Relaxed structures: CuGaSe2

The amount of Tl in CuGaSe2 was varied, by putting it in place of one Ga atom in cells of 64, 40 and 16 atoms. In each cell the atoms and the lattice relaxed.

CuGaSe2 (I-42d), relaxed in r2SCAN+rVV10:
{"group": "I-42d", "cell": {"a": 5.582, "c": 11.051}, "sites": [["Cu", "4a", 0, 0, 0], ["Ga", "4b", 0, 0, 0.5], ["Se", "8d", 0.2457, 0.75, 0.125]]}

Tl substituting for Ga in CuGaSe2 (I-42d), 6.25% Tl, relaxed in r2SCAN:
{"group": "I-4", "cell": {"a": 11.248, "c": 22.302}, "sites": [["Cu", "2c", 0, 0.5, 0.25], ["Cu", "2d", 0, 0.5, 0.75], ["Cu", "4e", 0, 0, 0.2496], ["Cu", "8g", 0.0003, 0.2536, 0.8727], ["Cu", "8g", 0.0016, 0.2496, 0.3752], ["Cu", "8g", 0.2462, 0.7524, 0.5004], ["Ga", "2b", 0, 0, 0.5], ["Ga", "4f", 0, 0.5, 0.5001], ["Ga", "8g", 0.0005, 0.7509, 0.6252], ["Ga", "8g", 0.0022, 0.2536, 0.1265], ["Ga", "8g", 0.2489, 0.7504, 0.2496], ["Se", "8g", 0.1201, 0.6268, 0.3115], ["Se", "8g", 0.1227, 0.3748, 0.6887], ["Se", "8g", 0.1233, 0.1252, 0.312], ["Se", "8g", 0.1233, 0.8746, 0.4372], ["Se", "8g", 0.124, 0.124, 0.813], ["Se", "8g", 0.1249, 0.3735, 0.937], ["Se", "8g", 0.1255, 0.374, 0.4376], ["Se", "8g", 0.1357, 0.8609, 0.9318], ["Tl", "2a", 0, 0, 0]]}

Tl substituting for Ga in CuGaSe2 (I-42d), 6.25% Tl, relaxed in PBEsol:
{"group": "I-4", "cell": {"a": 11.173, "c": 22.242}, "sites": [["Cu", "2c", 0, 0.5, 0.25], ["Cu", "2d", 0, 0.5, 0.75], ["Cu", "4e", 0, 0, 0.2496], ["Cu", "8g", 0.0005, 0.2537, 0.8728], ["Cu", "8g", 0.0016, 0.2497, 0.3752], ["Cu", "8g", 0.2463, 0.7525, 0.5006], ["Ga", "2b", 0, 0, 0.5], ["Ga", "4f", 0, 0.5, 0.5001], ["Ga", "8g", 0.0005, 0.751, 0.6251], ["Ga", "8g", 0.002, 0.2533, 0.1264], ["Ga", "8g", 0.2489, 0.7503, 0.2497], ["Se", "8g", 0.1181, 0.6267, 0.3116], ["Se", "8g", 0.121, 0.1252, 0.3121], ["Se", "8g", 0.1216, 0.1242, 0.8129], ["Se", "8g", 0.1228, 0.3771, 0.6886], ["Se", "8g", 0.1233, 0.8722, 0.4372], ["Se", "8g", 0.125, 0.3713, 0.9371], ["Se", "8g", 0.1255, 0.3717, 0.4375], ["Se", "8g", 0.1353, 0.859, 0.932], ["Tl", "2a", 0, 0, 0]]}

Tl substituting for Ga in CuGaSe2 (I-42d), 10% Tl, relaxed in r2SCAN:
{"group": "I-4", "cell": {"a": 12.591, "c": 11.192}, "sites": [["Cu", "2a", 0, 0, 0], ["Cu", "2c", 0, 0.5, 0.25], ["Cu", "8g", 0.0984, 0.3021, 0.5009], ["Cu", "8g", 0.1018, 0.798, 0.7561], ["Ga", "2d", 0, 0.5, 0.75], ["Ga", "8g", 0.1025, 0.3006, 0.0009], ["Ga", "8g", 0.1027, 0.7975, 0.2451], ["Se", "8g", 0.0488, 0.6491, 0.8777], ["Se", "8g", 0.0489, 0.6502, 0.3733], ["Se", "8g", 0.0499, 0.1495, 0.1237], ["Se", "8g", 0.0528, 0.1642, 0.6388], ["Se", "8g", 0.2448, 0.2467, 0.3777], ["Tl", "2b", 0, 0, 0.5]]}

Tl substituting for Ga in CuGaSe2 (I-42d), 10% Tl, relaxed in PBEsol:
{"group": "I-4", "cell": {"a": 12.51, "c": 11.157}, "sites": [["Cu", "2a", 0, 0, 0], ["Cu", "2c", 0, 0.5, 0.25], ["Cu", "8g", 0.0983, 0.3023, 0.5004], ["Cu", "8g", 0.102, 0.798, 0.7558], ["Ga", "2d", 0, 0.5, 0.75], ["Ga", "8g", 0.1025, 0.3003, 0.0008], ["Ga", "8g", 0.1025, 0.7977, 0.2454], ["Se", "8g", 0.0473, 0.6491, 0.3733], ["Se", "8g", 0.0506, 0.6501, 0.8777], ["Se", "8g", 0.0509, 0.1474, 0.1238], ["Se", "8g", 0.0517, 0.1658, 0.6382], ["Se", "8g", 0.2431, 0.246, 0.3774], ["Tl", "2b", 0, 0, 0.5]]}

Tl substituting for Ga in CuGaSe2 (I-42d), 25% Tl, relaxed in r2SCAN:
16
Lattice="-2.8353 2.8348 5.6563 2.8353 -2.8348 5.6563 5.6768 5.6759 0" pbc="T T T"
Tl 2.837 0.002 2.83
Cu 5.675 2.84 2.849
Se 4.267 4.232 4.205
Se 1.311 1.543 4.381
Cu 2.894 2.846 5.654
Cu 8.456 2.833 5.654
Ga 0.052 5.688 5.656
Ga 5.628 5.66 5.656
Se 1.579 4.361 6.976
Se 4.101 6.987 6.976
Se 1.418 -1.404 7.066
Se 4.256 1.407 7.066
Cu 2.837 0.002 8.477
Ga 5.675 2.84 8.47
Se 4.248 4.282 9.861
Se 1.528 1.295 10.037

Tl substituting for Ga in CuGaSe2 (I-42d), 25% Tl, relaxed in PBEsol:
16
Lattice="-2.8159 2.8159 5.6377 2.8159 -2.8159 5.6377 5.6349 5.6349 0" pbc="T T T"
Tl 2.817 0.001 2.826
Cu 5.634 2.818 2.845
Se 4.235 4.178 4.194
Se 1.304 1.561 4.359
Cu 2.873 2.827 5.635
Cu 8.396 2.81 5.635
Ga 0.045 5.646 5.638
Ga 5.592 5.622 5.638
Se 1.437 -1.397 7.041
Se 4.196 1.399 7.041
Se 1.586 4.327 6.957
Se 4.051 6.941 6.957
Cu 2.817 0.001 8.438
Ga 5.634 2.818 8.444
Se 4.217 4.274 9.832
Se 1.514 1.257 9.997

Tl substituting for Ga in CuGaSe2 (I-42d), 25% Tl, relaxed in r2SCAN+rVV10:
16
Lattice="-2.8211 2.8207 5.6289 2.8211 -2.8207 5.6289 5.6486 5.6478 0" pbc="T T T"
Tl 2.823 0.002 2.815
Cu 5.647 2.826 2.84
Se 4.246 4.209 4.185
Se 1.305 1.54 4.358
Cu 2.884 2.829 5.626
Cu 8.41 2.822 5.626
Ga 5.601 5.633 5.629
Ga 0.051 5.659 5.629
Se 1.575 4.338 6.943
Se 4.077 6.955 6.943
Se 1.414 -1.397 7.032
Se 4.231 1.4 7.032
Cu 2.823 0.002 8.429
Ga 5.647 2.826 8.43
Se 4.227 4.263 9.814
Se 1.519 1.284 9.987
